Monoclinic TaCu from first principles

TaCu was built from TaRh (P21/m) by replacing Rh by Cu.

We optimised the atoms and lattice with plane-wave r2SCAN, keeping the symmetry. For comparison we relaxed it with the hybrid HSE06, PBEsol and the machine-learned potential PET-OMat-S.

Computing times, on virtual CPUs of a shared AMD EPYC server
Method | k-points | One run
r2SCAN | 13×8×8 | 66 s on 1 CPU
PBEsol | 13×8×8 | 40 s on 1 CPU
r2SCAN+rVV10 | 13×8×8 | 33 s on 1 CPU
HSE06 | 11×7×7 | 40 s on 4 CPUs
PET-OMat-S | n/a | 1 s on 1 CPU
One run is the wall time to compute the 4-atom cell from scratch, at fixed geometry with those k-points, plus any analysis of its bands, orbitals and charges, which differs between methods.

The cell's proportions changed by 24% as it relaxed. To within 0.02 Å, the relaxed crystal has the higher symmetry Cmcm. In a test of crystals so near a higher symmetry, about one in twenty had stopped over 1 meV per atom short of its minimum. HSE06 tends to make a metal's bands too wide and its moments too large, so a GGA is often nearer to measurement. The density of states is a broadened average over interpolated bands, and can be 20% or more from the value at the Fermi level itself.

The crystal is monoclinic (P21/m). Its primitive cell in POSCAR format:
TaCu
1.0
2.6607 0 -0.2333
0 4.2062 0
-0.8714 0 5.3643
Cu Ta
2 2
Direct
0.4372 0.25 0.8748
0.5628 0.75 0.1252
0.17 0.25 0.3403
0.83 0.75 0.6597

Formation energy (eV/atom): r2SCAN gives 0.118, HSE06 gives 0.168, PBEsol gives 0.098, PET-OMat-S gives 0.102
Volume per atom (Å³): r2SCAN gives 14.79, HSE06 gives 15.01, PBEsol gives 14.55, PET-OMat-S gives 15.11
Bulk modulus (GPa): r2SCAN gives 187, HSE06 gives 171, PBEsol gives 193, PET-OMat-S gives 173
Density of states at E_F (states/eV per atom): r2SCAN gives 0.64, HSE06 gives 0.53, PBEsol gives 0.68
Shear modulus (GPa): r2SCAN gives 54, PBEsol gives 59, PET-OMat-S gives 49
Debye temperature from elasticity (K): r2SCAN gives 271, PBEsol gives 282, PET-OMat-S gives 259

It has no band gap in r2SCAN, and the states at the Fermi level are mainly Ta d. It has none in HSE06 either.

At 0 K, PBEsol finds no imaginary vibration at the zone centre. In r2SCAN it is unstable against its elements.